Relaxed structures: Al7PAs6

A uniaxial stress strained Al7PAs6 along [0001]. Positive strain is tensile. Indices refer to the conventional cell of the ordered crystal (R3m). On the cubic axes of the simpler crystal in which P and As aren't told apart, [0001] is of the type <111>. The atoms and the rest of the lattice relaxed, so that the only stress is the imposed one.

Al7PAs6 (R3m), -1.2% uniaxial strain along [0001], relaxed in PBE:
{"group": "R3m", "cell": {"a": 4.038, "c": 68.217}, "sites": [["Al", "3a", 0, 0, 0.0011], ["Al", "3a", 0, 0, 0.1424], ["Al", "3a", 0, 0, 0.2864], ["Al", "3a", 0, 0, 0.4277], ["Al", "3a", 0, 0, 0.5717], ["Al", "3a", 0, 0, 0.713], ["Al", "3a", 0, 0, 0.857], ["As", "3a", 0, 0, 0.1785], ["As", "3a", 0, 0, 0.3225], ["As", "3a", 0, 0, 0.4638], ["As", "3a", 0, 0, 0.6078], ["As", "3a", 0, 0, 0.7491], ["As", "3a", 0, 0, 0.8931], ["P", "3a", 0, 0, 0.0359]]}

Al7PAs6 (R3m), +1.2% uniaxial strain along [0001], relaxed in PBE:
{"group": "R3m", "cell": {"a": 4.019, "c": 69.874}, "sites": [["Al", "3a", 0, 0, 0.1428], ["Al", "3a", 0, 0, 0.2868], ["Al", "3a", 0, 0, 0.4281], ["Al", "3a", 0, 0, 0.5721], ["Al", "3a", 0, 0, 0.7134], ["Al", "3a", 0, 0, 0.8575], ["Al", "3a", 0, 0, 0.9987], ["As", "3a", 0, 0, 0.107], ["As", "3a", 0, 0, 0.2511], ["As", "3a", 0, 0, 0.3924], ["As", "3a", 0, 0, 0.5364], ["As", "3a", 0, 0, 0.6777], ["As", "3a", 0, 0, 0.8217], ["P", "3a", 0, 0, 0.9643]]}

Al7PAs6 (R3m), +2.4% uniaxial strain along [0001], relaxed in PBE:
{"group": "R3m", "cell": {"a": 4.01, "c": 70.703}, "sites": [["Al", "3a", 0, 0, 0.1427], ["Al", "3a", 0, 0, 0.2867], ["Al", "3a", 0, 0, 0.428], ["Al", "3a", 0, 0, 0.572], ["Al", "3a", 0, 0, 0.7133], ["Al", "3a", 0, 0, 0.8574], ["Al", "3a", 0, 0, 0.9986], ["As", "3a", 0, 0, 0.1071], ["As", "3a", 0, 0, 0.2512], ["As", "3a", 0, 0, 0.3924], ["As", "3a", 0, 0, 0.5365], ["As", "3a", 0, 0, 0.6778], ["As", "3a", 0, 0, 0.8218], ["P", "3a", 0, 0, 0.9644]]}

Al7PAs6 (R3m), +2.4% uniaxial strain along [0001], other dimensions held, relaxed in PBE:
{"group": "R3m", "cell": {"a": 4.028, "c": 70.703}, "sites": [["Al", "3a", 0, 0, 0.1427], ["Al", "3a", 0, 0, 0.2868], ["Al", "3a", 0, 0, 0.428], ["Al", "3a", 0, 0, 0.5721], ["Al", "3a", 0, 0, 0.7134], ["Al", "3a", 0, 0, 0.8574], ["Al", "3a", 0, 0, 0.9987], ["As", "3a", 0, 0, 0.1071], ["As", "3a", 0, 0, 0.2511], ["As", "3a", 0, 0, 0.3924], ["As", "3a", 0, 0, 0.5365], ["As", "3a", 0, 0, 0.6777], ["As", "3a", 0, 0, 0.8218], ["P", "3a", 0, 0, 0.9644]]}
